Relaxed structures: Ti3NbN4

In Ti3NbN4, one Nb atom in 4 was replaced by Hf or W. All runs used one cell of 32 atoms, in which the atoms and the lattice relaxed.

Hf substituting for Nb in Ti3NbN4 (R-3m), 1 in 4, relaxed in LDA (VASP):
{"group": "R-3m", "cell": {"a": 5.973, "c": 29.439}, "sites": [["Hf", "3a", 0, 0, 0], ["N", "6c", 0, 0, 0.1259], ["N", "6c", 0, 0, 0.3785], ["N", "18h", 0.0008, 0.5004, 0.8741], ["N", "18h", 0.0011, 0.5005, 0.6214], ["Nb", "9e", 0, 0.5, 0], ["Ti", "3b", 0, 0, 0.5], ["Ti", "6c", 0, 0, 0.2493], ["Ti", "9d", 0, 0.5, 0.5], ["Ti", "18h", 0.0024, 0.5012, 0.2477]]}

W substituting for Nb in Ti3NbN4 (R-3m), 1 in 4, relaxed in LDA (VASP):
{"group": "R-3m", "cell": {"a": 5.936, "c": 29.53}, "sites": [["N", "6c", 0, 0, 0.1258], ["N", "6c", 0, 0, 0.3786], ["N", "18h", 0.0003, 0.5001, 0.1257], ["N", "18h", 0.0017, 0.5009, 0.6217], ["Nb", "9e", 0, 0.5, 0], ["Ti", "3b", 0, 0, 0.5], ["Ti", "6c", 0, 0, 0.247], ["Ti", "9d", 0, 0.5, 0.5], ["Ti", "18h", 0.0003, 0.5001, 0.7517], ["W", "3a", 0, 0, 0]]}
